Relaxed structures: TiAgIn

The outermost plane of Ag on both faces of a (11-20) film of TiAgIn was replaced by Mg, Au or Hg. The film has 24 atoms in its cell. They relaxed, at the in-plane lattice that an earlier step gave it.

A (11-20) film of TiAgIn, about 9 Å thick, relaxed in PBEsol:
24
Lattice="5.8345 0 0 0 8.0348 0 0 0 19.9635" pbc="T T F"
In 1.459 1.456 6.27
In 4.376 6.579 6.27
Ag 4.376 1.383 6.405
Ag 1.459 6.651 6.405
Ti 0 4.017 6.657
Ti 2.917 4.017 6.657
Ti 0 0 8.638
Ti 2.917 0 8.638
Ag 1.459 2.65 8.81
Ag 4.376 5.385 8.81
In 4.376 2.673 8.853
In 1.459 5.362 8.853
In 1.459 1.344 11.111
In 4.376 6.691 11.111
Ag 4.376 1.367 11.153
Ag 1.459 6.668 11.153
Ti 0 4.017 11.325
Ti 2.917 4.017 11.325
Ti 0 0 13.307
Ti 2.917 0 13.307
Ag 1.459 2.634 13.558
Ag 4.376 5.401 13.558
In 4.376 2.561 13.693
In 1.459 5.473 13.693

A (11-20) film of TiAgIn, about 9 Å thick, relaxed in r2SCAN:
24
Lattice="5.8345 0 0 0 8.0348 0 0 0 19.9635" pbc="T T F"
In 1.459 1.461 6.215
In 4.376 6.574 6.215
Ag 4.376 1.391 6.33
Ag 1.459 6.644 6.33
Ti 0 4.017 6.61
Ti 2.917 4.017 6.61
Ti 0 0 8.601
Ti 2.917 0 8.601
Ag 1.459 2.643 8.792
In 4.376 2.666 8.838
In 1.459 5.369 8.838
Ag 4.376 5.391 8.792
In 1.459 1.351 11.125
In 4.376 6.683 11.125
Ag 4.376 1.374 11.172
Ag 1.459 6.661 11.172
Ti 0 4.017 11.363
Ti 2.917 4.017 11.363
Ti 0 0 13.353
Ti 2.917 0 13.353
Ag 1.459 2.626 13.633
Ag 4.376 5.408 13.633
In 4.376 2.557 13.749
In 1.459 5.478 13.749

A (11-20) film of TiAgIn, about 9 Å thick, with Mg for the outermost Ag, spin-polarized, relaxed in PBEsol:
24
Lattice="5.8345 0 0 0 8.0348 0 0 0 20.4265" pbc="T T F"
Mg 4.376 1.378 6.346
Mg 1.459 6.657 6.346
In 1.459 1.542 6.627
In 4.376 6.492 6.627
Ti 0 4.017 6.919
Ti 2.917 4.017 6.919
Ti 0 0 8.891
Ti 2.917 0 8.891
In 4.376 2.601 9.009
In 1.459 5.434 9.009
Ag 1.459 2.719 9.114
Ag 4.376 5.316 9.114
Ag 4.376 1.298 11.313
Ag 1.459 6.736 11.313
In 1.459 1.416 11.418
In 4.376 6.618 11.418
Ti 0 4.017 11.536
Ti 2.917 4.017 11.536
Ti 0 0 13.507
Ti 2.917 0 13.507
In 4.376 2.475 13.8
In 1.459 5.56 13.8
Mg 1.459 2.639 14.081
Mg 4.376 5.395 14.081

A (11-20) film of TiAgIn, about 9 Å thick, with Mg for the outermost Ag, spin-polarized, relaxed in r2SCAN (doubtful):
24
Lattice="5.8345 0 0 0 8.0348 0 0 0 20.4265" pbc="T T F"
Mg 4.376 1.362 6.323
Mg 1.459 6.673 6.323
In 1.459 1.55 6.577
In 4.376 6.485 6.577
Ti 0 4.017 6.881
Ti 2.917 4.017 6.881
Ti 0 0 8.762
Ti 2.917 0 8.762
In 4.376 2.618 9.007
In 1.459 5.416 9.007
Ag 1.459 2.705 9.116
Ag 4.376 5.33 9.116
Ag 4.376 1.312 11.311
Ag 1.459 6.723 11.311
In 1.459 1.399 11.419
In 4.376 6.636 11.419
Ti 0 4.017 11.665
Ti 2.917 4.017 11.665
Ti 0 0 13.546
Ti 2.917 0 13.546
In 4.376 2.467 13.85
In 1.459 5.568 13.85
Mg 1.459 2.655 14.103
Mg 4.376 5.379 14.103

A (11-20) film of TiAgIn, about 9 Å thick, with Au for the outermost Ag, relaxed in PBEsol:
24
Lattice="5.8345 0 0 0 8.0348 0 0 0 20.4265" pbc="T T F"
In 1.459 1.414 6.42
In 4.376 6.621 6.42
Au 4.376 1.468 6.723
Au 1.459 6.567 6.723
Ti 0 4.017 6.873
Ti 2.917 4.017 6.873
Ti 0 0 8.777
Ti 2.917 0 8.777
Ag 1.459 2.606 8.983
Ag 4.376 5.429 8.983
In 4.376 2.742 9.171
In 1.459 5.293 9.171
In 1.459 1.276 11.256
In 4.376 6.759 11.256
Ag 4.376 1.412 11.444
Ag 1.459 6.623 11.444
Ti 0 4.017 11.649
Ti 2.917 4.017 11.649
Ti 0 0 13.554
Ti 2.917 0 13.554
Au 1.459 2.55 13.703
Au 4.376 5.485 13.703
In 4.376 2.604 14.007
In 1.459 5.431 14.007

A (11-20) film of TiAgIn, about 9 Å thick, with Au for the outermost Ag, relaxed in r2SCAN:
24
Lattice="5.8345 0 0 0 8.0348 0 0 0 20.4265" pbc="T T F"
In 1.459 1.413 6.361
In 4.376 6.622 6.361
Au 4.376 1.481 6.662
Au 1.459 6.554 6.662
Ti 0 4.017 6.823
Ti 2.917 4.017 6.823
Ti 0 0 8.742
Ti 2.917 0 8.742
Ag 1.459 2.605 8.96
Ag 4.376 5.43 8.96
In 4.376 2.729 9.162
In 1.459 5.306 9.162
In 1.459 1.288 11.265
In 4.376 6.747 11.265
Ag 4.376 1.412 11.466
Ag 1.459 6.622 11.466
Ti 0 4.017 11.684
Ti 2.917 4.017 11.684
Ti 0 0 13.603
Ti 2.917 0 13.603
Au 1.459 2.536 13.765
Au 4.376 5.499 13.765
In 4.376 2.605 14.066
In 1.459 5.43 14.066

A (11-20) film of TiAgIn, about 9 Å thick, with Hg for the outermost Ag, relaxed in PBEsol:
24
Lattice="5.8345 0 0 0 8.0348 0 0 0 20.4265" pbc="T T F"
Hg 4.376 1.544 6.421
Hg 1.459 6.491 6.421
In 1.459 1.437 6.502
In 4.376 6.598 6.502
Ti 0 4.017 6.878
Ti 2.917 4.017 6.878
Ti 0 0 8.896
Ti 2.917 0 8.896
Ag 1.459 2.635 9.006
Ag 4.376 5.4 9.006
In 4.376 2.689 9.114
In 1.459 5.346 9.114
In 1.459 1.328 11.312
In 4.376 6.706 11.312
Ag 4.376 1.383 11.421
Ag 1.459 6.652 11.421
Ti 0 4.017 11.531
Ti 2.917 4.017 11.531
Ti 0 0 13.549
Ti 2.917 0 13.549
In 4.376 2.58 13.925
In 1.459 5.455 13.925
Hg 1.459 2.474 14.006
Hg 4.376 5.561 14.006

A (11-20) film of TiAgIn, about 9 Å thick, with Hg for the outermost Ag, relaxed in r2SCAN:
24
Lattice="5.8345 0 0 0 8.0348 0 0 0 20.4265" pbc="T T F"
Hg 4.376 1.564 6.332
Hg 1.459 6.471 6.332
In 1.459 1.428 6.463
In 4.376 6.607 6.463
Ti 0 4.017 6.832
Ti 2.917 4.017 6.832
Ti 0 0 8.87
Ti 2.917 0 8.87
Ag 1.459 2.631 8.988
Ag 4.376 5.404 8.988
In 4.376 2.679 9.097
In 1.459 5.356 9.097
In 1.459 1.339 11.329
In 4.376 6.696 11.329
Ag 4.376 1.387 11.438
Ag 1.459 6.648 11.438
Ti 0 4.017 11.556
Ti 2.917 4.017 11.556
Ti 0 0 13.595
Ti 2.917 0 13.595
In 4.376 2.589 13.964
In 1.459 5.446 13.964
Hg 1.459 2.454 14.095
Hg 4.376 5.581 14.095
